Computed properties of Zr6VSb2 (P-62m)

This crystal was modelled from Zr6CrSb2 (P-62m) by replacing Cr by V.

The geometry is from r2SCAN (500 eV cutoff) under symmetry constraints. Values from PBEsol and the machine-learned potential PET-OMat-S follow a separate relaxation.

Computing times, on virtual CPUs of a shared AMD EPYC server
Method | k-points | One run
r2SCAN | 5×5×10 | 57 s on 1 CPU
PBEsol | 5×5×10 | 45 s on 1 CPU
r2SCAN+rVV10 | 5×5×10 | 53 s on 1 CPU
PET-OMat-S | n/a | under 1 s on 1 CPU
PBEsol+DMFT (w2dynamics) | 10×6×6 | not given
One run is the wall time to compute the 9-atom cell from scratch, at fixed geometry with those k-points, plus any analysis of its bands, orbitals and charges, which differs between methods. DMFT's k-points and times are for primitive cells, which can have fewer atoms, and one run covers its bands and all the iterations of its loop.

The density of states is a broadened average over interpolated bands, and can be 20% or more from the value at the Fermi level itself.

The crystal is hexagonal (P-62m). Its primitive cell in extended XYZ format, in Å:
9
Lattice="6.7244 0 -3.8823 -6.7244 0 -3.8823 0 3.7672 0" pbc="T T T"
V 0 0 0
Zr -4.027 0 -2.325
Zr 4.027 0 -2.325
Zr 0 0 -3.115
Zr -1.626 1.884 -0.939
Zr 1.626 1.884 -0.939
Zr 0 1.884 -5.887
Sb 2.241 1.884 -3.882
Sb -2.241 1.884 -3.882

Property | r2SCAN | PBEsol | PET-OMat-S
Formation energy (eV/atom) | −0.501 | −0.478 | −0.437
Volume per atom (Å³) | 21.86 | 21.08 | 22.00
Bulk modulus (GPa) | 111 | 116 | 99
Density of states at E_F (states/eV per atom) | 0.78 | 0.77 | n/a
Shear modulus (GPa) | 39 | 51 | 40
Debye temperature from elasticity (K) | 282 | 318 | 284
Highest phonon at Γ (cm⁻¹) | n/a | 250 | 255

It has no band gap in r2SCAN, and the states at the Fermi level are mainly Zr d. Dynamical mean-field theory (PBEsol+DMFT in w2dynamics; U = 4.9 eV and J = 0.64 eV on V d; a static U of 2 eV on Sb p) describes the paramagnet at 600 K. Such results depend on U and J, and some true Mott insulators stay metals. The paramagnet is a Fermi liquid. It has a mass enhancement of 1.1 and no large unscreened d moment.

At 0 K, PBEsol finds no imaginary vibration at the zone centre.